Relaxed structures: MgHfN2

Hydrostatic pressure was applied to MgHfN2. The atoms and the lattice relaxed at each pressure.

MgHfN2 (R-3m), relaxed in SCAN0 (VASP):
{"group": "R-3m", "cell": {"a": 3.152, "c": 15.218}, "sites": [["Hf", "3b", 0, 0, 0.5], ["Mg", "3a", 0, 0, 0], ["N", "6c", 0, 0, 0.2452]]}

MgHfN2 (R-3m), at 2.5 GPa, relaxed in r2SCAN (VASP):
{"group": "R-3m", "cell": {"a": 3.161, "c": 15.231}, "sites": [["Hf", "3b", 0, 0, 0.5], ["Mg", "3a", 0, 0, 0], ["N", "6c", 0, 0, 0.2459]]}

MgHfN2 (R-3m), at 2.5 GPa, relaxed in PBEsol (Quantum ESPRESSO):
{"group": "R-3m", "cell": {"a": 3.157, "c": 15.208}, "sites": [["Hf", "3b", 0, 0, 0.5], ["Mg", "3a", 0, 0, 0], ["N", "6c", 0, 0, 0.2457]]}

MgHfN2 (R-3m), at 2.5 GPa, relaxed in SCAN0 (VASP):
{"group": "R-3m", "cell": {"a": 3.142, "c": 15.147}, "sites": [["Hf", "3b", 0, 0, 0.5], ["Mg", "3a", 0, 0, 0], ["N", "6c", 0, 0, 0.2455]]}

MgHfN2 (R-3m), at 2.5 GPa, relaxed in HSE06 (VASP):
{"group": "R-3m", "cell": {"a": 3.158, "c": 15.212}, "sites": [["Hf", "3b", 0, 0, 0.5], ["Mg", "3a", 0, 0, 0], ["N", "6c", 0, 0, 0.2455]]}

MgHfN2 (R-3m), at 5 GPa, relaxed in r2SCAN (VASP):
{"group": "R-3m", "cell": {"a": 3.151, "c": 15.159}, "sites": [["Hf", "3b", 0, 0, 0.5], ["Mg", "3a", 0, 0, 0], ["N", "6c", 0, 0, 0.2462]]}

MgHfN2 (R-3m), at 5 GPa, relaxed in PBEsol (Quantum ESPRESSO):
{"group": "R-3m", "cell": {"a": 3.146, "c": 15.134}, "sites": [["Hf", "3b", 0, 0, 0.5], ["Mg", "3a", 0, 0, 0], ["N", "6c", 0, 0, 0.246]]}

MgHfN2 (R-3m), at 5 GPa, relaxed in SCAN0 (VASP):
{"group": "R-3m", "cell": {"a": 3.132, "c": 15.079}, "sites": [["Hf", "3b", 0, 0, 0.5], ["Mg", "3a", 0, 0, 0], ["N", "6c", 0, 0, 0.2458]]}

MgHfN2 (R-3m), at 5 GPa, relaxed in HSE06 (VASP):
{"group": "R-3m", "cell": {"a": 3.147, "c": 15.14}, "sites": [["Hf", "3b", 0, 0, 0.5], ["Mg", "3a", 0, 0, 0], ["N", "6c", 0, 0, 0.2458]]}

MgHfN2 (R-3m), at 7.5 GPa, relaxed in r2SCAN (VASP):
{"group": "R-3m", "cell": {"a": 3.14, "c": 15.091}, "sites": [["Hf", "3b", 0, 0, 0.5], ["Mg", "3a", 0, 0, 0], ["N", "6c", 0, 0, 0.2464]]}

MgHfN2 (R-3m), at 7.5 GPa, relaxed in PBEsol (Quantum ESPRESSO):
{"group": "R-3m", "cell": {"a": 3.136, "c": 15.063}, "sites": [["Hf", "3b", 0, 0, 0.5], ["Mg", "3a", 0, 0, 0], ["N", "6c", 0, 0, 0.2463]]}

MgHfN2 (R-3m), at 7.5 GPa, relaxed in SCAN0 (VASP):
{"group": "R-3m", "cell": {"a": 3.122, "c": 15.014}, "sites": [["Hf", "3b", 0, 0, 0.5], ["Mg", "3a", 0, 0, 0], ["N", "6c", 0, 0, 0.2461]]}

MgHfN2 (R-3m), at 7.5 GPa, relaxed in HSE06 (VASP):
{"group": "R-3m", "cell": {"a": 3.137, "c": 15.072}, "sites": [["Hf", "3b", 0, 0, 0.5], ["Mg", "3a", 0, 0, 0], ["N", "6c", 0, 0, 0.2461]]}

MgHfN2 (R-3m), at 10 GPa, relaxed in r2SCAN (VASP):
{"group": "R-3m", "cell": {"a": 3.131, "c": 15.026}, "sites": [["Hf", "3b", 0, 0, 0.5], ["Mg", "3a", 0, 0, 0], ["N", "6c", 0, 0, 0.2467]]}

MgHfN2 (R-3m), at 10 GPa, relaxed in PBEsol (Quantum ESPRESSO):
{"group": "R-3m", "cell": {"a": 3.126, "c": 14.995}, "sites": [["Hf", "3b", 0, 0, 0.5], ["Mg", "3a", 0, 0, 0], ["N", "6c", 0, 0, 0.2466]]}

MgHfN2 (R-3m), at 10 GPa, relaxed in SCAN0 (VASP):
{"group": "R-3m", "cell": {"a": 3.113, "c": 14.952}, "sites": [["Hf", "3b", 0, 0, 0.5], ["Mg", "3a", 0, 0, 0], ["N", "6c", 0, 0, 0.2463]]}

MgHfN2 (R-3m), at 10 GPa, relaxed in HSE06 (VASP):
{"group": "R-3m", "cell": {"a": 3.127, "c": 15.007}, "sites": [["Hf", "3b", 0, 0, 0.5], ["Mg", "3a", 0, 0, 0], ["N", "6c", 0, 0, 0.2463]]}
